Relaxed structures: KClF2

In KClF2, a fraction x of the Cl atoms was replaced by Br. Every composition used one cell of 12 atoms with 3 of these sites, and the atoms and the lattice relaxed.

KClF2 (R-3m), relaxed in PBEsol (our DFT code):
{"group": "R-3m", "cell": {"a": 4.322, "c": 17.027}, "sites": [["Cl", "3b", 0, 0, 0.5], ["F", "6c", 0, 0, 0.3903], ["K", "3a", 0, 0, 0]]}

KClF2 (R-3m), relaxed in HISS (our DFT code) (doubtful: the cell's symmetry or starting geometry may have kept it from a lower structure):
{"group": "R-3m", "cell": {"a": 4.29, "c": 17.419}, "sites": [["Cl", "3b", 0, 0, 0.5], ["F", "6c", 0, 0, 0.3947], ["K", "3a", 0, 0, 0]]}

K3BrCl2F6 (C2/m), relaxed in r2SCAN (our DFT code):
{"group": "C2/m", "cell": {"a": 7.505, "b": 12.991, "c": 6.191, "beta": 112.8}, "sites": [["Br", "2d", 0, 0.5, 0.5], ["Cl", "4h", 0, 0.167, 0.5], ["F", "4i", 0.1184, 0.5, 0.8459], ["F", "8j", 0.1116, 0.167, 0.8284], ["K", "2a", 0, 0, 0], ["K", "4g", 0, 0.3322, 0]]}

K3BrCl2F6 (C2/m), relaxed in HISS (our DFT code):
{"group": "C2/m", "cell": {"a": 7.422, "b": 12.871, "c": 6.222, "beta": 109.14}, "sites": [["Br", "2d", 0, 0.5, 0.5], ["Cl", "4h", 0, 0.1671, 0.5], ["F", "4i", 0.1217, 0.5, 0.8285], ["F", "8j", 0.1146, 0.1672, 0.8102], ["K", "2a", 0, 0, 0], ["K", "4g", 0, 0.3321, 0]]}

K3BrCl2F6 (C2/m), relaxed in HSE06 (VASP):
{"group": "C2/m", "cell": {"a": 7.487, "b": 12.97, "c": 6.275, "beta": 110.45}, "sites": [["Br", "2d", 0, 0.5, 0.5], ["Cl", "4h", 0, 0.1671, 0.5], ["F", "4i", 0.1193, 0.5, 0.832], ["F", "8j", 0.1121, 0.1671, 0.8136], ["K", "2a", 0, 0, 0], ["K", "4g", 0, 0.3321, 0]]}

K3Br2ClF6 (C2/m), relaxed in PBEsol (our DFT code):
{"group": "C2/m", "cell": {"a": 7.464, "b": 12.915, "c": 6.353, "beta": 112.33}, "sites": [["Br", "4h", 0, 0.3337, 0.5], ["Cl", "2c", 0, 0, 0.5], ["F", "4i", 0.1073, 0, 0.8188], ["F", "8j", 0.1145, 0.3337, 0.8364], ["K", "2b", 0, 0.5, 0], ["K", "4g", 0, 0.1656, 0]]}

K3Br2ClF6 (C2/m), relaxed in r2SCAN (our DFT code):
{"group": "C2/m", "cell": {"a": 7.496, "b": 12.983, "c": 6.286, "beta": 112.65}, "sites": [["Br", "4h", 0, 0.3335, 0.5], ["Cl", "2c", 0, 0, 0.5], ["F", "4i", 0.1089, 0, 0.8236], ["F", "8j", 0.1156, 0.3336, 0.8408], ["K", "2b", 0, 0.5, 0], ["K", "4g", 0, 0.1656, 0]]}

K3Br2ClF6 (C2/m), relaxed in HISS (our DFT code):
{"group": "C2/m", "cell": {"a": 7.411, "b": 12.866, "c": 6.331, "beta": 109.12}, "sites": [["Br", "4h", 0, 0.3337, 0.5], ["Cl", "2c", 0, 0, 0.5], ["F", "4i", 0.1113, 0, 0.8058], ["F", "8j", 0.1188, 0.3338, 0.8237], ["K", "2b", 0, 0.5, 0], ["K", "4g", 0, 0.1656, 0]]}

K3Br2ClF6 (C2/m), relaxed in HSE06 (VASP):
{"group": "C2/m", "cell": {"a": 7.478, "b": 12.964, "c": 6.381, "beta": 110.37}, "sites": [["Br", "4h", 0, 0.3337, 0.5], ["Cl", "2c", 0, 0, 0.5], ["F", "4i", 0.1091, 0, 0.809], ["F", "8j", 0.1164, 0.3337, 0.827], ["K", "2b", 0, 0.5, 0], ["K", "4g", 0, 0.1655, 0]]}

K3Br2ClF6 (C2/m), relaxed in LDA (CP2K):
{"group": "C2/m", "cell": {"a": 7.193, "b": 12.454, "c": 6.202, "beta": 111.22}, "sites": [["Br", "4h", 0, 0.3332, 0.5], ["Cl", "2c", 0, 0, 0.5], ["F", "4i", 0.1113, 0, 0.8213], ["F", "8j", 0.1178, 0.3333, 0.8421], ["K", "2b", 0, 0.5, 0], ["K", "4g", 0, 0.165, 0]]}

KBrF2 (C2/m), relaxed in PBEsol (our DFT code):
{"group": "C2/m", "cell": {"a": 7.444, "b": 4.298, "c": 6.462, "beta": 112.31}, "sites": [["Br", "2d", 0, 0.5, 0.5], ["F", "4i", 0.1111, 0.5, 0.8311], ["K", "2a", 0, 0, 0]]}

KBrF2 (C2/m), relaxed in r2SCAN (our DFT code):
{"group": "C2/m", "cell": {"a": 7.487, "b": 4.324, "c": 6.399, "beta": 112.81}, "sites": [["Br", "2d", 0, 0.5, 0.5], ["F", "4i", 0.1122, 0.5, 0.8357], ["K", "2a", 0, 0, 0]]}

KBrF2 (C2/m), relaxed in HISS (our DFT code):
{"group": "C2/m", "cell": {"a": 7.4, "b": 4.287, "c": 6.442, "beta": 109.23}, "sites": [["Br", "2d", 0, 0.5, 0.5], ["F", "4i", 0.1154, 0.5, 0.8192], ["K", "2a", 0, 0, 0]]}

KBrF2 (C2/m), relaxed in HSE06 (VASP):
{"group": "C2/m", "cell": {"a": 7.471, "b": 4.319, "c": 6.505, "beta": 110.68}, "sites": [["Br", "2d", 0, 0.5, 0.5], ["F", "4i", 0.1126, 0.5, 0.8223], ["K", "2a", 0, 0, 0]]}

KBrF2 (C2/m), relaxed in LDA (CP2K):
{"group": "C2/m", "cell": {"a": 7.169, "b": 4.148, "c": 6.327, "beta": 111.33}, "sites": [["Br", "2d", 0, 0.5, 0.5], ["F", "4i", 0.1138, 0.5, 0.8364], ["K", "2a", 0, 0, 0]]}
